Relaxed structures: Cd3Hg2S4Te

Hydrostatic pressure was applied to Cd3Hg2S4Te. The atoms and the lattice relaxed at each pressure.

Cd3Hg2S4Te (Imm2), relaxed in N12 (VASP):
{"group": "Imm2", "cell": {"a": 4.255, "b": 4.256, "c": 29.743}, "sites": [["Cd", "2a", 0, 0, 0.1899], ["Cd", "2a", 0, 0, 0.4059], ["Cd", "2a", 0, 0, 0.9993], ["Hg", "2a", 0, 0, 0.5941], ["Hg", "2a", 0, 0, 0.81], ["S", "2b", 0, 0.5, 0.1429], ["S", "2b", 0, 0.5, 0.3593], ["S", "2b", 0, 0.5, 0.5461], ["S", "2b", 0, 0.5, 0.9527], ["Te", "2b", 0, 0.5, 0.7498]]}

Cd3Hg2S4Te (Imm2), relaxed in r2SCAN+D4 (our DFT code):
{"group": "Imm2", "cell": {"a": 4.274, "b": 4.278, "c": 29.609}, "sites": [["Cd", "2b", 0, 0.5, 0.1896], ["Cd", "2b", 0, 0.5, 0.4058], ["Cd", "2b", 0, 0.5, 0.9995], ["Hg", "2b", 0, 0.5, 0.5941], ["Hg", "2b", 0, 0.5, 0.8102], ["S", "2a", 0, 0, 0.1426], ["S", "2a", 0, 0, 0.3592], ["S", "2a", 0, 0, 0.5463], ["S", "2a", 0, 0, 0.9528], ["Te", "2a", 0, 0, 0.7499]]}

Cd3Hg2S4Te (Imm2), relaxed in LDA (CP2K):
{"group": "Imm2", "cell": {"a": 4.222, "b": 4.224, "c": 29.395}, "sites": [["Cd", "2b", 0, 0.5, 0.1898], ["Cd", "2b", 0, 0.5, 0.4056], ["Cd", "2b", 0, 0.5, 0.9998], ["Hg", "2b", 0, 0.5, 0.5945], ["Hg", "2b", 0, 0.5, 0.8102], ["S", "2a", 0, 0, 0.1425], ["S", "2a", 0, 0, 0.3584], ["S", "2a", 0, 0, 0.5468], ["S", "2a", 0, 0, 0.9527], ["Te", "2a", 0, 0, 0.7498]]}

Cd3Hg2S4Te (Imm2), at 1 GPa, relaxed in r2SCAN (our DFT code):
{"group": "Imm2", "cell": {"a": 4.267, "b": 4.271, "c": 29.535}, "sites": [["Cd", "2b", 0, 0.5, 0.1896], ["Cd", "2b", 0, 0.5, 0.4058], ["Cd", "2b", 0, 0.5, 0.9995], ["Hg", "2b", 0, 0.5, 0.5941], ["Hg", "2b", 0, 0.5, 0.8102], ["S", "2a", 0, 0, 0.1426], ["S", "2a", 0, 0, 0.3591], ["S", "2a", 0, 0, 0.5463], ["S", "2a", 0, 0, 0.9528], ["Te", "2a", 0, 0, 0.7499]]}

Cd3Hg2S4Te (Imm2), at 1 GPa, relaxed in PBEsol (our DFT code):
{"group": "Imm2", "cell": {"a": 4.223, "b": 4.223, "c": 29.375}, "sites": [["Cd", "2b", 0, 0.5, 0.1897], ["Cd", "2b", 0, 0.5, 0.4058], ["Cd", "2b", 0, 0.5, 0.9995], ["Hg", "2b", 0, 0.5, 0.5943], ["Hg", "2b", 0, 0.5, 0.8104], ["S", "2a", 0, 0, 0.1426], ["S", "2a", 0, 0, 0.3589], ["S", "2a", 0, 0, 0.5464], ["S", "2a", 0, 0, 0.9527], ["Te", "2a", 0, 0, 0.7499]]}

Cd3Hg2S4Te (Imm2), at 1 GPa, relaxed in N12 (VASP):
{"group": "Imm2", "cell": {"a": 4.231, "b": 4.234, "c": 29.529}, "sites": [["Cd", "2a", 0, 0, 0.1898], ["Cd", "2a", 0, 0, 0.4059], ["Cd", "2a", 0, 0, 0.9993], ["Hg", "2a", 0, 0, 0.5941], ["Hg", "2a", 0, 0, 0.8101], ["S", "2b", 0, 0.5, 0.1428], ["S", "2b", 0, 0.5, 0.3593], ["S", "2b", 0, 0.5, 0.5461], ["S", "2b", 0, 0.5, 0.9527], ["Te", "2b", 0, 0.5, 0.7498]]}

Cd3Hg2S4Te (Imm2), at 1 GPa, relaxed in r2SCAN+D4 (our DFT code):
{"group": "Imm2", "cell": {"a": 4.253, "b": 4.259, "c": 29.379}, "sites": [["Cd", "2b", 0, 0.5, 0.1896], ["Cd", "2b", 0, 0.5, 0.4058], ["Cd", "2b", 0, 0.5, 0.9994], ["Hg", "2b", 0, 0.5, 0.594], ["Hg", "2b", 0, 0.5, 0.8103], ["S", "2a", 0, 0, 0.1425], ["S", "2a", 0, 0, 0.3592], ["S", "2a", 0, 0, 0.5463], ["S", "2a", 0, 0, 0.9528], ["Te", "2a", 0, 0, 0.7499]]}

Cd3Hg2S4Te (Imm2), at 1 GPa, relaxed in HSE06 (our DFT code):
{"group": "Imm2", "cell": {"a": 4.254, "b": 4.261, "c": 29.734}, "sites": [["Cd", "2a", 0, 0, 0.1899], ["Cd", "2a", 0, 0, 0.4055], ["Cd", "2a", 0, 0, 0.9996], ["Hg", "2a", 0, 0, 0.5944], ["Hg", "2a", 0, 0, 0.8098], ["S", "2b", 0, 0.5, 0.1427], ["S", "2b", 0, 0.5, 0.3585], ["S", "2b", 0, 0.5, 0.5468], ["S", "2b", 0, 0.5, 0.9527], ["Te", "2b", 0, 0.5, 0.7501]]}

Cd3Hg2S4Te (Imm2), at 1 GPa, relaxed in LDA (CP2K):
{"group": "Imm2", "cell": {"a": 4.203, "b": 4.204, "c": 29.198}, "sites": [["Cd", "2a", 0, 0, 0.1897], ["Cd", "2a", 0, 0, 0.4056], ["Cd", "2a", 0, 0, 0.9998], ["Hg", "2a", 0, 0, 0.5944], ["Hg", "2a", 0, 0, 0.8104], ["S", "2b", 0, 0.5, 0.1424], ["S", "2b", 0, 0.5, 0.3584], ["S", "2b", 0, 0.5, 0.5468], ["S", "2b", 0, 0.5, 0.9527], ["Te", "2b", 0, 0.5, 0.7498]]}

Cd3Hg2S4Te (Imm2), at 2 GPa, relaxed in r2SCAN (our DFT code):
{"group": "Imm2", "cell": {"a": 4.248, "b": 4.254, "c": 29.308}, "sites": [["Cd", "2b", 0, 0.5, 0.1895], ["Cd", "2b", 0, 0.5, 0.4058], ["Cd", "2b", 0, 0.5, 0.9994], ["Hg", "2b", 0, 0.5, 0.5941], ["Hg", "2b", 0, 0.5, 0.8103], ["S", "2a", 0, 0, 0.1426], ["S", "2a", 0, 0, 0.3592], ["S", "2a", 0, 0, 0.5463], ["S", "2a", 0, 0, 0.9528], ["Te", "2a", 0, 0, 0.7499]]}

Cd3Hg2S4Te (Imm2), at 2 GPa, relaxed in PBEsol (our DFT code):
{"group": "Imm2", "cell": {"a": 4.204, "b": 4.205, "c": 29.168}, "sites": [["Cd", "2b", 0, 0.5, 0.1896], ["Cd", "2b", 0, 0.5, 0.4058], ["Cd", "2b", 0, 0.5, 0.9995], ["Hg", "2b", 0, 0.5, 0.5942], ["Hg", "2b", 0, 0.5, 0.8105], ["S", "2a", 0, 0, 0.1426], ["S", "2a", 0, 0, 0.359], ["S", "2a", 0, 0, 0.5463], ["S", "2a", 0, 0, 0.9527], ["Te", "2a", 0, 0, 0.7499]]}

Cd3Hg2S4Te (Imm2), at 2 GPa, relaxed in N12 (VASP):
{"group": "Imm2", "cell": {"a": 4.21, "b": 4.214, "c": 29.329}, "sites": [["Cd", "2b", 0, 0.5, 0.1898], ["Cd", "2b", 0, 0.5, 0.4059], ["Cd", "2b", 0, 0.5, 0.9993], ["Hg", "2b", 0, 0.5, 0.5941], ["Hg", "2b", 0, 0.5, 0.8102], ["S", "2a", 0, 0, 0.1428], ["S", "2a", 0, 0, 0.3593], ["S", "2a", 0, 0, 0.5461], ["S", "2a", 0, 0, 0.9527], ["Te", "2a", 0, 0, 0.7498]]}

Cd3Hg2S4Te (Imm2), at 2 GPa, relaxed in r2SCAN+D4 (our DFT code):
{"group": "Imm2", "cell": {"a": 4.236, "b": 4.243, "c": 29.147}, "sites": [["Cd", "2a", 0, 0, 0.1895], ["Cd", "2a", 0, 0, 0.4059], ["Cd", "2a", 0, 0, 0.9994], ["Hg", "2a", 0, 0, 0.594], ["Hg", "2a", 0, 0, 0.8104], ["S", "2b", 0, 0.5, 0.1425], ["S", "2b", 0, 0.5, 0.3593], ["S", "2b", 0, 0.5, 0.5462], ["S", "2b", 0, 0.5, 0.9528], ["Te", "2b", 0, 0.5, 0.7499]]}

Cd3Hg2S4Te (Imm2), at 2 GPa, relaxed in HSE06 (our DFT code):
{"group": "Imm2", "cell": {"a": 4.233, "b": 4.241, "c": 29.533}, "sites": [["Cd", "2a", 0, 0, 0.1899], ["Cd", "2a", 0, 0, 0.4055], ["Cd", "2a", 0, 0, 0.9996], ["Hg", "2a", 0, 0, 0.5944], ["Hg", "2a", 0, 0, 0.8099], ["S", "2b", 0, 0.5, 0.1427], ["S", "2b", 0, 0.5, 0.3586], ["S", "2b", 0, 0.5, 0.5467], ["S", "2b", 0, 0.5, 0.9527], ["Te", "2b", 0, 0.5, 0.7501]]}

Cd3Hg2S4Te (Imm2), at 2 GPa, relaxed in LDA (CP2K):
{"group": "Imm2", "cell": {"a": 4.186, "b": 4.186, "c": 29.004}, "sites": [["Cd", "2b", 0, 0.5, 0.1896], ["Cd", "2b", 0, 0.5, 0.4057], ["Cd", "2b", 0, 0.5, 0.9998], ["Hg", "2b", 0, 0.5, 0.5944], ["Hg", "2b", 0, 0.5, 0.8105], ["S", "2a", 0, 0, 0.1424], ["S", "2a", 0, 0, 0.3585], ["S", "2a", 0, 0, 0.5467], ["S", "2a", 0, 0, 0.9527], ["Te", "2a", 0, 0, 0.7497]]}

Cd3Hg2S4Te (Imm2), at 4 GPa, relaxed in r2SCAN (our DFT code):
{"group": "Imm2", "cell": {"a": 4.218, "b": 4.226, "c": 28.846}, "sites": [["Cd", "2b", 0, 0.5, 0.1893], ["Cd", "2b", 0, 0.5, 0.4059], ["Cd", "2b", 0, 0.5, 0.9994], ["Hg", "2b", 0, 0.5, 0.594], ["Hg", "2b", 0, 0.5, 0.8106], ["S", "2a", 0, 0, 0.1424], ["S", "2a", 0, 0, 0.3594], ["S", "2a", 0, 0, 0.5462], ["S", "2a", 0, 0, 0.9529], ["Te", "2a", 0, 0, 0.7499]]}

Cd3Hg2S4Te (Imm2), at 4 GPa, relaxed in PBEsol (our DFT code):
{"group": "Imm2", "cell": {"a": 4.173, "b": 4.175, "c": 28.753}, "sites": [["Cd", "2a", 0, 0, 0.1894], ["Cd", "2a", 0, 0, 0.4059], ["Cd", "2a", 0, 0, 0.9994], ["Hg", "2a", 0, 0, 0.5941], ["Hg", "2a", 0, 0, 0.8107], ["S", "2b", 0, 0.5, 0.1425], ["S", "2b", 0, 0.5, 0.3591], ["S", "2b", 0, 0.5, 0.5462], ["S", "2b", 0, 0.5, 0.9527], ["Te", "2b", 0, 0.5, 0.7498]]}

Cd3Hg2S4Te (Imm2), at 4 GPa, relaxed in N12 (VASP):
{"group": "Imm2", "cell": {"a": 4.174, "b": 4.18, "c": 28.949}, "sites": [["Cd", "2a", 0, 0, 0.1896], ["Cd", "2a", 0, 0, 0.4059], ["Cd", "2a", 0, 0, 0.9993], ["Hg", "2a", 0, 0, 0.5941], ["Hg", "2a", 0, 0, 0.8104], ["S", "2b", 0, 0.5, 0.1428], ["S", "2b", 0, 0.5, 0.3594], ["S", "2b", 0, 0.5, 0.546], ["S", "2b", 0, 0.5, 0.9528], ["Te", "2b", 0, 0.5, 0.7498]]}

Cd3Hg2S4Te (Imm2), at 4 GPa, relaxed in r2SCAN+D4 (our DFT code):
{"group": "Imm2", "cell": {"a": 4.209, "b": 4.219, "c": 28.657}, "sites": [["Cd", "2a", 0, 0, 0.1892], ["Cd", "2a", 0, 0, 0.406], ["Cd", "2a", 0, 0, 0.9994], ["Hg", "2a", 0, 0, 0.5939], ["Hg", "2a", 0, 0, 0.8107], ["S", "2b", 0, 0.5, 0.1424], ["S", "2b", 0, 0.5, 0.3595], ["S", "2b", 0, 0.5, 0.5462], ["S", "2b", 0, 0.5, 0.9529], ["Te", "2b", 0, 0.5, 0.7499]]}

Cd3Hg2S4Te (Imm2), at 4 GPa, relaxed in HSE06 (our DFT code):
{"group": "Imm2", "cell": {"a": 4.197, "b": 4.207, "c": 29.149}, "sites": [["Cd", "2a", 0, 0, 0.1897], ["Cd", "2a", 0, 0, 0.4055], ["Cd", "2a", 0, 0, 0.9995], ["Hg", "2a", 0, 0, 0.5943], ["Hg", "2a", 0, 0, 0.8101], ["S", "2b", 0, 0.5, 0.1426], ["S", "2b", 0, 0.5, 0.3587], ["S", "2b", 0, 0.5, 0.5467], ["S", "2b", 0, 0.5, 0.9527], ["Te", "2b", 0, 0.5, 0.7501]]}

Cd3Hg2S4Te (Imm2), at 4 GPa, relaxed in LDA (CP2K):
{"group": "Imm2", "cell": {"a": 4.156, "b": 4.156, "c": 28.622}, "sites": [["Cd", "2b", 0, 0.5, 0.0002], ["Cd", "2b", 0, 0.5, 0.5942], ["Cd", "2b", 0, 0.5, 0.8106], ["Hg", "2b", 0, 0.5, 0.1893], ["Hg", "2b", 0, 0.5, 0.4057], ["S", "2a", 0, 0, 0.1413], ["S", "2a", 0, 0, 0.3577], ["S", "2a", 0, 0, 0.5473], ["S", "2a", 0, 0, 0.9534], ["Te", "2a", 0, 0, 0.7503]]}
